Magnetic moments of Ta3VPt9Cu3 (P-6m2)

The starting structure is that of Ta4Rh3Pd9 (P-6m2), with the Ta on one of its sites replaced by V, Pd replaced by Pt, and Rh replaced by Cu.

VASP relaxed the atoms and the lattice in PBE, with PBE PAW potentials (V_pv, Cu, Ta_pv, Pt), a 520 eV cutoff, Gaussian smearing of 0.1 eV and 6×6×3 k-points along the computed cell's own vectors. The spins are collinear and spin–orbit coupling is left out, so no moment has an orbital part. An atom's moment is the part within a sphere round it, so the atoms' moments needn't add up to the cell's. In a test, such moments on V to Ni lay typically 0.2 to 0.4 μB from measured ordered moments.

Computing times, on virtual CPUs of a shared Intel Xeon server
Method | k-points | Work | Runs | Total CPU time
PBE (VASP) | 6×6×3 | 1 cell of 16 atoms, relaxed | 2 | 30 min
A total includes any relaxation, mostly from another method's geometry, and further runs for band edges, spin states, other properties or references, whose cells and meshes can differ.

The PBE formation energy is against the pure elements, each relaxed by the same method, and has no fitted corrections. In a test on known compounds, such values lay typically 0.05 eV per atom from measured enthalpies, and over 0.18 in one case of ten. It doesn't show whether the crystal is stable against other compounds.

The crystal is hexagonal, P-6m2 (No. 187), with a = 5.557 Å, c = 9.182 Å. These and the sites are of the conventional cell, and the computed one has 16 atoms.

Element | Site | Position | Spin moment in PBE (μB)
V | 1a | 0, 0, 0 | 2.18
Cu | 3k | 0.3517, 0.1758, 1/2 | 0.03
Ta | 1d | 1/3, 2/3, 1/2 | 0.22
Ta | 2i | 2/3, 1/3, 0.2411 | −0.02
Pt | 3j | 0.0007, 0.5004, 0 | 0.00
Pt | 6n | 0.1662, 0.3323, 0.2654 | 0.03

Net spin moment of the 16-atom cell: PBE gives 2.99 μB
Formation energy: PBE gives −0.436 eV/atom
Volume: PBE gives 15.35 Å³ per atom

In PBE the state given has parallel spins, and no gap or one of under 0.1 eV. Its spins started with sizes of 2.5 μB on V. The crystal was relaxed from a start with parallel spins. No other order was tried, so the true one is left open. The relaxation kept the symmetry of the atoms and their starting spins. Any distortions of under 0.02 Å were then averaged out.